Relaxed structures: Fe4CdB4Pb

Hydrostatic pressure was applied to Fe4CdB4Pb. The atoms and the lattice relaxed at each pressure.

Fe4CdB4Pb (Cmmm), at 4 GPa, spin-polarized, relaxed in PBE (VASP):
{"group": "Cmmm", "cell": {"a": 2.948, "b": 12.874, "c": 5.716}, "sites": [["B", "4i", 0, 0.2113, 0], ["B", "4j", 0, 0.2149, 0.5], ["Cd", "2a", 0, 0, 0], ["Fe", "8n", 0, 0.3333, 0.2483], ["Pb", "2d", 0, 0, 0.5]]}

Fe4CdB4Pb (Cmmm), at 8 GPa, spin-polarized, relaxed in PBE (VASP):
{"group": "Cmmm", "cell": {"a": 2.934, "b": 12.684, "c": 5.68}, "sites": [["B", "4i", 0, 0.2107, 0], ["B", "4j", 0, 0.2145, 0.5], ["Cd", "2a", 0, 0, 0], ["Fe", "8n", 0, 0.3347, 0.2487], ["Pb", "2d", 0, 0, 0.5]]}

Fe4CdB4Pb (Cmmm), at 16 GPa, spin-polarized, relaxed in PBE (VASP):
{"group": "Cmmm", "cell": {"a": 2.907, "b": 12.425, "c": 5.613}, "sites": [["B", "4i", 0, 0.2099, 0], ["B", "4j", 0, 0.2137, 0.5], ["Cd", "2a", 0, 0, 0], ["Fe", "8n", 0, 0.3364, 0.2491], ["Pb", "2d", 0, 0, 0.5]]}
